Tetragonal Pt12AlGa3 from first principles

Pt12AlGa3 was built from Pt3Al (I4/mcm) by replacing 75% of the Al by Ga in an ordered pattern.

r2SCAN: meta-GGA DFT (VASP), gave the structure
MACE-MPA-0: machine-learned potential, relaxed for itself
BEEF-vdW: plane-wave DFT (VASP), at the r2SCAN geometry

Computing times, on virtual CPUs of a shared Intel Xeon server
Method | k-points | One run
r2SCAN (VASP) | 6×6×4 | 2.6 min on 8 CPUs
BEEF-vdW (VASP) | 6×6×4 | 4.6 min on 2 CPUs
MACE-MPA-0 | n/a | under 1 s on 1 CPU
One run is the wall time to compute the 16-atom cell from scratch, at fixed geometry with those k-points, plus any analysis of its bands, orbitals and charges, which differs between methods.

BEEF-vdW is a GGA with nonlocal correlation for dispersion forces, fitted with surface chemistry in mind. The density of states is a broadened average over interpolated bands, and can be 20% or more from the value at the Fermi level itself.

The crystal is tetragonal (P-42m). Its primitive cell in extended XYZ format, in Å:
16
Lattice="0 5.5004 0 5.5004 0 0 0 0 -7.9031" pbc="T T T"
Ga 0 2.75 -5.927
Ga 2.75 0 -1.976
Ga 0 2.75 -1.976
Al 2.75 0 -5.927
Pt 0 0 -5.927
Pt 2.75 2.75 -1.976
Pt 0 0 -1.976
Pt 2.75 2.75 -5.927
Pt 1.148 3.898 -7.892
Pt 3.891 1.141 -3.961
Pt 1.61 4.36 -3.961
Pt 4.352 1.602 -7.892
Pt 1.61 1.141 -7.893
Pt 4.352 3.898 -3.963
Pt 1.148 1.602 -3.963
Pt 3.891 4.36 -7.893

Property | r2SCAN | MACE-MPA-0 | BEEF-vdW
Formation energy (eV/atom) | −0.544 | −0.518 | n/a
Volume per atom (Å³) | 14.94 | 15.29 | n/a
Density of states within 0.4 eV of E_F (states/eV per atom) | 0.50 | n/a | 0.55

It has no band gap in r2SCAN, and the states at the Fermi level are mainly Pt d.

At 0 K, MACE-MPA-0 finds a vibration that is very soft or unstable.